Computed properties of Hg7Cu (I4/mmm)

Hg7Cu was modelled from Ag7Cu (I4/mmm) by replacing Ag by Hg.

How was it computed?
Structure relaxed by PBEsol in our DFT code. Relaxed separately: the hybrid HSE06 (our DFT code), r2SCAN (our DFT code) and vdW-DF3-opt2 (Quantum ESPRESSO).

Computing times, on virtual CPUs of a shared AMD EPYC server
Method | k-points | One run
PBEsol (our DFT code) | 9×9×9 | 56 s on 1 CPU
vdW-DF3-opt2 (Quantum ESPRESSO) | 9×9×9 | not given
r2SCAN (our DFT code) | 9×9×9 | 56 s on 1 CPU
HSE06 (our DFT code) | 7×7×7 | 39 s on 12 CPUs
One run is the wall time to compute the 8-atom cell from scratch, at fixed geometry with those k-points, plus any analysis of its bands, orbitals and charges, which differs between methods.

A machine-learned potential finds that this structure, once disturbed, distorts and gains at least 98 meV per atom. HSE06 tends to make a metal's bands too wide and its moments too large, so a GGA is often nearer to measurement. vdW-DF3-opt2 is a nonlocal van der Waals functional of the third generation, whose exchange and kernel were fitted together to molecular dimers. The density of states is a broadened average over interpolated bands, and can be 20% or more from the value at the Fermi level itself.

Where are the atoms?
The crystal is tetragonal, I4/mmm (No. 139), with a = 4.312 Å, c = 18.158 Å. Its sites are Cu 2a (0, 0, 0); Hg 2b (0, 0, 1/2), 4e (0, 0, 0.2505), 8g (0, 1/2, 0.1154).

What does the calculation predict?
Formation energy (eV/atom): PBEsol gives 0.118, HSE06 gives 0.110, r2SCAN gives 0.163, vdW-DF3-opt2 gives 0.152
Volume per atom (Å³): PBEsol gives 21.11, HSE06 gives 22.84, r2SCAN gives 23.06, vdW-DF3-opt2 gives 22.62
Density of states at E_F (states/eV per atom): PBEsol gives 0.34, HSE06 gives 0.27, r2SCAN gives 0.32, vdW-DF3-opt2 gives 0.30
Highest phonon at Γ (cm⁻¹): PBEsol gives 99, r2SCAN gives 88

It has no band gap in PBEsol, and the states at the Fermi level are mainly Hg s and Hg p. It has none in HSE06 either. The machine-learned potential SevenNet-l3i5 has no result, as it relaxes the crystal to another structure.

What is known of its stability?
At 0 K, PBEsol finds it unstable against strain. In PBEsol it is unstable against its elements.